Relaxed structures: WMoSSe3

Biaxial strain was applied to WMoSSe3 in the (0001) plane. Positive strain is tensile. The atoms and the rest of the lattice relaxed, so that the only stress is the imposed one.

WMoSSe3 (P3m1), -3% biaxial strain in the (0001) plane, relaxed in PBE+D3(BJ) (VASP):
{"group": "P3m1", "cell": {"a": 3.149, "c": 25.504}, "sites": [["Mo", "1a", 0, 0, 0.3683], ["Mo", "1b", "1/3", "2/3", 0.6227], ["S", "1a", 0, 0, 0.1936], ["S", "1b", "1/3", "2/3", 0.3074], ["Se", "1a", 0, 0, 0.0637], ["Se", "1a", 0, 0, 0.555], ["Se", "1a", 0, 0, 0.6903], ["Se", "1b", "1/3", "2/3", 0.4363], ["Se", "1b", "1/3", "2/3", 0.8087], ["Se", "1b", "1/3", "2/3", 0.945], ["W", "1a", 0, 0, 0.8769], ["W", "1b", "1/3", "2/3", 0.1322]]}

WMoSSe3 (P3m1), -1.5% biaxial strain in the (0001) plane, relaxed in PBE+D3(BJ) (VASP):
{"group": "P3m1", "cell": {"a": 3.198, "c": 25.352}, "sites": [["Mo", "1a", 0, 0, 0.3684], ["Mo", "1b", "1/3", "2/3", 0.6227], ["S", "1a", 0, 0, 0.1932], ["S", "1b", "1/3", "2/3", 0.3078], ["Se", "1a", 0, 0, 0.064], ["Se", "1a", 0, 0, 0.5554], ["Se", "1a", 0, 0, 0.6899], ["Se", "1b", "1/3", "2/3", 0.4361], ["Se", "1b", "1/3", "2/3", 0.809], ["Se", "1b", "1/3", "2/3", 0.9446], ["W", "1a", 0, 0, 0.8768], ["W", "1b", "1/3", "2/3", 0.1322]]}

WMoSSe3 (P3m1), +1.5% biaxial strain in the (0001) plane, relaxed in PBE+D3(BJ) (VASP):
{"group": "P3m1", "cell": {"a": 3.295, "c": 25.063}, "sites": [["Mo", "1a", 0, 0, 0.3686], ["Mo", "1b", "1/3", "2/3", 0.6226], ["S", "1a", 0, 0, 0.1925], ["S", "1b", "1/3", "2/3", 0.3086], ["Se", "1a", 0, 0, 0.0646], ["Se", "1a", 0, 0, 0.556], ["Se", "1a", 0, 0, 0.6893], ["Se", "1b", "1/3", "2/3", 0.4357], ["Se", "1b", "1/3", "2/3", 0.8096], ["Se", "1b", "1/3", "2/3", 0.9438], ["W", "1a", 0, 0, 0.8767], ["W", "1b", "1/3", "2/3", 0.1321]]}

WMoSSe3 (P3m1), +3% biaxial strain in the (0001) plane, relaxed in PBE+D3(BJ) (VASP):
{"group": "P3m1", "cell": {"a": 3.344, "c": 24.927}, "sites": [["Mo", "1a", 0, 0, 0.3686], ["Mo", "1b", "1/3", "2/3", 0.6227], ["S", "1a", 0, 0, 0.1921], ["S", "1b", "1/3", "2/3", 0.3089], ["Se", "1a", 0, 0, 0.0649], ["Se", "1a", 0, 0, 0.5563], ["Se", "1a", 0, 0, 0.689], ["Se", "1b", "1/3", "2/3", 0.4355], ["Se", "1b", "1/3", "2/3", 0.8099], ["Se", "1b", "1/3", "2/3", 0.9434], ["W", "1a", 0, 0, 0.8766], ["W", "1b", "1/3", "2/3", 0.1321]]}

WMoSSe3 (P3m1), +3% biaxial strain in the (0001) plane, other dimensions held, relaxed in PBE+D3(BJ) (VASP):
{"group": "P3m1", "cell": {"a": 3.344, "c": 25.202}, "sites": [["Mo", "1a", 0, 0, 0.3688], ["Mo", "1b", "1/3", "2/3", 0.6227], ["S", "1a", 0, 0, 0.1914], ["S", "1b", "1/3", "2/3", 0.3096], ["Se", "1a", 0, 0, 0.0654], ["Se", "1a", 0, 0, 0.5571], ["Se", "1a", 0, 0, 0.6884], ["Se", "1b", "1/3", "2/3", 0.4349], ["Se", "1b", "1/3", "2/3", 0.8105], ["Se", "1b", "1/3", "2/3", 0.9426], ["W", "1a", 0, 0, 0.8766], ["W", "1b", "1/3", "2/3", 0.1319]]}
